Relaxed structures: AgCu2SnSe4

One point defect at a time was put into AgCu2SnSe4: Se vacancy; Sn-on-Se antisite; Sn vacancy. The perfect cell has 32 atoms. Its lattice was held, and the atoms relaxed.

A neutral Se vacancy in AgCu2SnSe4 (I-42m), 32-atom cell, relaxed in r2SCAN:
31
Lattice="5.7918 5.7918 0 -5.7918 5.7918 0 5.7918 0 11.3943" pbc="T T T"
Sn 2.872 8.712 0.02
Ag -0.086 5.878 0.086
Se 1.447 1.489 1.548
Se 4.303 4.345 1.548
Se -1.439 4.267 1.646
Se 1.525 7.231 1.646
Cu -2.491 6.171 2.454
Cu -0.379 8.283 2.454
Cu 0.019 2.846 2.952
Cu 2.946 5.773 2.952
Se 1.437 4.354 4.138
Se 4.524 7.06 4.176
Se -1.516 7.308 4.251
Sn 6.163 5.421 5.531
Sn -0.014 5.806 5.698
Ag 2.804 2.988 5.893
Ag 3.242 8.341 5.949
Se 4.366 4.484 7.284
Se 7.1 7.217 7.284
Se 1.35 7.281 7.303
Se 4.302 10.234 7.303
Cu 2.852 5.843 8.527
Cu 5.741 8.732 8.527
Cu 5.686 2.984 8.561
Cu 8.6 5.897 8.561
Se 4.305 1.487 9.831
Se 1.457 4.335 9.783
Se 7.169 4.415 9.807
Se 4.293 7.29 9.797
Sn 8.624 2.959 11.337
Ag 0.008 5.784 11.365

A neutral Se vacancy in AgCu2SnSe4 (I-42m), 32-atom cell, relaxed in PBEsol:
31
Lattice="5.7235 5.7235 0 -5.7235 5.7235 0 5.7235 0 11.3643" pbc="T T T"
Sn 2.834 8.613 0.01
Ag -0.106 5.829 0.1
Se 1.413 1.449 1.548
Se 4.275 4.31 1.548
Se -1.387 4.215 1.646
Se 1.509 7.111 1.646
Cu -2.42 6.124 2.412
Cu -0.401 8.144 2.412
Cu 0.027 2.801 2.946
Cu 2.923 5.696 2.946
Se 1.443 4.281 4.115
Se 4.47 6.977 4.176
Se -1.52 7.244 4.239
Sn 6.116 5.331 5.526
Sn -0.012 5.736 5.684
Ag 2.77 2.953 5.865
Ag 3.238 8.209 5.967
Se 4.292 4.423 7.27
Se 1.341 7.226 7.304
Se 7.024 7.155 7.27
Se 4.221 10.106 7.304
Cu 5.62 2.958 8.546
Cu 2.808 5.787 8.503
Cu 8.488 5.827 8.546
Cu 5.66 8.639 8.503
Se 1.414 4.31 9.74
Se 4.272 1.452 9.789
Se 7.045 4.402 9.784
Se 4.26 7.187 9.761
Sn 8.517 2.93 11.306
Ag 0.004 5.72 11.332

A neutral Sn-on-Se antisite in AgCu2SnSe4 (I-42m), 32-atom cell, relaxed in r2SCAN:
32
Lattice="5.7918 5.7918 0 -5.7918 5.7918 0 5.7918 0 11.3943" pbc="T T T"
Sn 2.869 2.923 0.034
Ag -0.088 5.88 0.016
Se 1.469 1.42 1.624
Se -1.39 4.213 1.567
Se 4.372 4.323 1.624
Se 1.578 7.182 1.567
Cu -2.607 5.909 2.606
Cu -0.117 8.399 2.606
Cu 0.052 2.835 2.928
Cu 2.957 5.74 2.928
Sn 1.774 9.81 3.804
Se 1.421 4.37 4.129
Se 4.417 7.166 4.148
Se -1.482 7.274 4.197
Sn 5.917 5.667 5.693
Sn -0.007 5.798 5.705
Ag 2.83 2.962 5.822
Ag 3.078 8.505 5.85
Se 4.308 4.466 7.329
Se 1.327 7.323 7.291
Se 7.118 7.276 7.329
Se 4.261 10.257 7.291
Cu 2.814 5.89 8.541
Cu 5.694 8.769 8.541
Cu 5.701 3.009 8.589
Cu 8.574 5.883 8.589
Se 4.315 1.477 9.81
Se 1.41 4.382 9.766
Se 4.27 7.314 9.81
Se 7.205 4.379 9.88
Sn 2.862 2.93 11.307
Ag 5.767 0.024 11.391

A neutral Sn-on-Se antisite in AgCu2SnSe4 (I-42m), 32-atom cell, relaxed in PBEsol:
32
Lattice="5.7235 5.7235 0 -5.7235 5.7235 0 5.7235 0 11.3643" pbc="T T T"
Sn 2.825 2.898 0.034
Ag -0.108 5.832 0.043
Se 1.43 1.376 1.623
Se -1.346 4.165 1.58
Se 4.347 4.294 1.623
Se 1.558 7.069 1.58
Cu -2.551 5.867 2.589
Cu -0.143 8.275 2.589
Cu 0.06 2.788 2.927
Cu 2.935 5.664 2.927
Sn 1.799 9.648 3.738
Se 1.424 4.3 4.107
Se 4.353 7.094 4.146
Se -1.489 7.212 4.195
Sn 5.879 5.568 5.659
Sn -0.006 5.729 5.701
Ag 2.788 2.935 5.803
Ag 3.038 8.409 5.84
Se 4.24 4.401 7.309
Se 7.046 7.207 7.309
Se 1.321 7.265 7.296
Se 4.182 10.126 7.296
Cu 2.782 5.83 8.511
Cu 5.616 8.664 8.511
Cu 5.626 2.982 8.575
Cu 8.465 5.821 8.575
Se 1.373 4.351 9.71
Se 4.285 1.438 9.78
Se 4.234 7.213 9.775
Se 7.079 4.368 9.853
Sn 2.822 2.901 11.274
Ag 5.71 0.013 11.353

A neutral Sn vacancy in AgCu2SnSe4 (I-42m), 32-atom cell, relaxed in r2SCAN:
{"group": "I-4m2", "cell": {"a": 8.191, "c": 22.789}, "sites": [["Ag", "4e", 0, 0, 0.2508], ["Ag", "4f", 0, 0.5, 0.0115], ["Cu", "16j", 0.2404, 0.2511, 0.1216], ["Se", "8i", 0, 0.2304, 0.0671], ["Se", "8i", 0, 0.2515, 0.8207], ["Se", "8i", 0, 0.2525, 0.3217], ["Se", "8i", 0, 0.2532, 0.5677], ["Sn", "2b", 0, 0, 0.5], ["Sn", "2c", 0, 0.5, 0.25], ["Sn", "2d", 0, 0.5, 0.75]]}

A neutral Sn vacancy in AgCu2SnSe4 (I-42m), 32-atom cell, relaxed in PBEsol:
{"group": "I-4m2", "cell": {"a": 8.094, "c": 22.729}, "sites": [["Ag", "4e", 0, 0, 0.2515], ["Ag", "4f", 0, 0.5, 0.0112], ["Cu", "16j", 0.241, 0.2502, 0.1212], ["Se", "8i", 0, 0.2275, 0.0657], ["Se", "8i", 0, 0.2468, 0.8212], ["Se", "8i", 0, 0.2494, 0.3229], ["Se", "8i", 0, 0.258, 0.5679], ["Sn", "2b", 0, 0, 0.5], ["Sn", "2c", 0, 0.5, 0.25], ["Sn", "2d", 0, 0.5, 0.75]]}
